YLu7N4Bi4 (I-42m)

This crystal was built from Y2NBi (P4/nmm) by replacing 87.5% of the Y by Lu in an ordered pattern.

How was it computed?
The geometry is from r2SCAN (VASP, 520 eV cutoff) under symmetry constraints. Values from PBEsol (VASP) and the machine-learned potential MACE-MPA-0 follow a separate relaxation.

Computing times, on virtual CPUs of a shared Intel Xeon server
Method | k-points | One run
r2SCAN (VASP) | 6×6×6 | 9.3 min on 16 CPUs
PBEsol (VASP) | 6×6×6 | 6 min on 16 CPUs
MACE-MPA-0 | n/a | under 1 s on 1 CPU
One run is the wall time to compute the 16-atom cell from scratch, at fixed geometry with those k-points, plus any analysis of its bands, orbitals and charges, which differs between methods.

The density of states is a broadened average over interpolated bands, and can be 20% or more from the value at the Fermi level itself.

Where are the atoms?
data_YLu7N4Bi4
_symmetry_space_group_name_H-M 'I-42m'
_symmetry_Int_Tables_number 121
_cell_length_a 6.305
_cell_length_b 6.305
_cell_length_c 17.828
_cell_angle_alpha 90
_cell_angle_beta 90
_cell_angle_gamma 90
loop_
_atom_site_label
_atom_site_fract_x
_atom_site_fract_y
_atom_site_fract_z
N1 0.2466 0.2466 0.0374
Lu1 0 0.5 0
Lu2 0 0 0
Y1 0 0 0.5
Lu3 0.2472 0.2472 0.1589
Bi1 0.2479 0.2479 0.3411

What is known of its stability?
At 0 K, MACE-MPA-0 finds almost no stiffness against one strain. Its r2SCAN energy of mixing from Y2NBi and Lu2NBi in the P4/nmm structure is +9 meV/atom.

What does the calculation predict?
Property | r2SCAN | PBEsol | MACE-MPA-0
Formation energy (eV/atom) | −1.457 | −1.314 | −1.290
Volume per atom (Å³) | 22.15 | 21.48 | 22.27
Density of states within 0.4 eV of E_F (states/eV per atom) | 0.08 | 0.13 | n/a

It has no band gap in r2SCAN, and the states at the Fermi level are mainly Bi p and Lu d.